Relaxed structures: FePd3

In FePd3, one Pd atom in 24 was replaced by Na, Sc or Re. All runs used one cell of 32 atoms, in which the atoms and the lattice relaxed.

FePd3 (Pm-3m), spin-polarized, relaxed in HSE12s:
{"group": "Pm-3m", "cell": {"a": 3.872}, "sites": [["Fe", "1a", 0, 0, 0], ["Pd", "3c", 0, 0.5, 0.5]]}

Na substituting for Pd in FePd3 (Pm-3m), 1 in 24, spin-polarized, relaxed in PBEsol:
{"group": "P4/mmm", "cell": {"a": 7.695, "c": 7.614}, "sites": [["Fe", "4j", 0.258, 0.258, 0], ["Fe", "4k", 0.2488, 0.2488, 0.5], ["Na", "1a", 0, 0, 0], ["Pd", "1b", 0, 0, 0.5], ["Pd", "1c", 0.5, 0.5, 0], ["Pd", "1d", 0.5, 0.5, 0.5], ["Pd", "2e", 0, 0.5, 0.5], ["Pd", "2f", 0, 0.5, 0], ["Pd", "8s", 0, 0.2511, 0.2492], ["Pd", "8t", 0.2497, 0.5, 0.2511]]}

Na substituting for Pd in FePd3 (Pm-3m), 1 in 24, spin-polarized, relaxed in HSE12s:
{"group": "P4/mmm", "cell": {"a": 7.825, "c": 7.651}, "sites": [["Fe", "4j", 0.2606, 0.2606, 0], ["Fe", "4k", 0.2478, 0.2478, 0.5], ["Na", "1a", 0, 0, 0], ["Pd", "1b", 0, 0, 0.5], ["Pd", "1c", 0.5, 0.5, 0], ["Pd", "1d", 0.5, 0.5, 0.5], ["Pd", "2e", 0, 0.5, 0.5], ["Pd", "2f", 0, 0.5, 0], ["Pd", "8s", 0, 0.2507, 0.2468], ["Pd", "8t", 0.2495, 0.5, 0.2516]]}

Na substituting for Pd in FePd3 (Pm-3m), 1 in 24, spin-polarized, relaxed in HSE06:
{"group": "P4/mmm", "cell": {"a": 7.806, "c": 7.672}, "sites": [["Fe", "4j", 0.2599, 0.2599, 0], ["Fe", "4k", 0.248, 0.248, 0.5], ["Na", "1a", 0, 0, 0], ["Pd", "1b", 0, 0, 0.5], ["Pd", "1c", 0.5, 0.5, 0], ["Pd", "1d", 0.5, 0.5, 0.5], ["Pd", "2e", 0, 0.5, 0.5], ["Pd", "2f", 0, 0.5, 0], ["Pd", "8s", 0, 0.251, 0.2477], ["Pd", "8t", 0.2496, 0.5, 0.2513]]}

Sc substituting for Pd in FePd3 (Pm-3m), 1 in 24, spin-polarized, relaxed in PBEsol:
{"group": "P4/mmm", "cell": {"a": 7.705, "c": 7.609}, "sites": [["Fe", "4j", 0.2601, 0.2601, 0], ["Fe", "4k", 0.249, 0.249, 0.5], ["Pd", "1b", 0, 0, 0.5], ["Pd", "1c", 0.5, 0.5, 0], ["Pd", "1d", 0.5, 0.5, 0.5], ["Pd", "2e", 0, 0.5, 0.5], ["Pd", "2f", 0, 0.5, 0], ["Pd", "8s", 0, 0.2507, 0.2461], ["Pd", "8t", 0.2496, 0.5, 0.252], ["Sc", "1a", 0, 0, 0]]}

Sc substituting for Pd in FePd3 (Pm-3m), 1 in 24, spin-polarized, relaxed in HSE12s:
{"group": "P4/mmm", "cell": {"a": 7.844, "c": 7.717}, "sites": [["Fe", "4j", 0.2624, 0.2624, 0], ["Fe", "4k", 0.2491, 0.2491, 0.5], ["Pd", "1b", 0, 0, 0.5], ["Pd", "1c", 0.5, 0.5, 0], ["Pd", "1d", 0.5, 0.5, 0.5], ["Pd", "2e", 0, 0.5, 0.5], ["Pd", "2f", 0, 0.5, 0], ["Pd", "8s", 0, 0.2491, 0.2474], ["Pd", "8t", 0.2487, 0.5, 0.2582], ["Sc", "1a", 0, 0, 0]]}

Sc substituting for Pd in FePd3 (Pm-3m), 1 in 24, spin-polarized, relaxed in HSE06:
{"group": "P4/mmm", "cell": {"a": 7.817, "c": 7.725}, "sites": [["Fe", "4j", 0.2617, 0.2617, 0], ["Fe", "4k", 0.2493, 0.2493, 0.5], ["Pd", "1b", 0, 0, 0.5], ["Pd", "1c", 0.5, 0.5, 0], ["Pd", "1d", 0.5, 0.5, 0.5], ["Pd", "2e", 0, 0.5, 0.5], ["Pd", "2f", 0, 0.5, 0], ["Pd", "8s", 0, 0.2496, 0.2473], ["Pd", "8t", 0.2491, 0.5, 0.2565], ["Sc", "1a", 0, 0, 0]]}

Re substituting for Pd in FePd3 (Pm-3m), 1 in 24, spin-polarized, relaxed in PBEsol (doubtful):
{"group": "P4/mmm", "cell": {"a": 7.647, "c": 7.641}, "sites": [["Fe", "4j", 0.2486, 0.2486, 0], ["Fe", "4k", 0.2502, 0.2502, 0.5], ["Pd", "1b", 0, 0, 0.5], ["Pd", "1c", 0.5, 0.5, 0], ["Pd", "1d", 0.5, 0.5, 0.5], ["Pd", "2e", 0, 0.5, 0.5], ["Pd", "2f", 0, 0.5, 0], ["Pd", "8s", 0, 0.2485, 0.2453], ["Pd", "8t", 0.2498, 0.5, 0.2505], ["Re", "1a", 0, 0, 0]]}
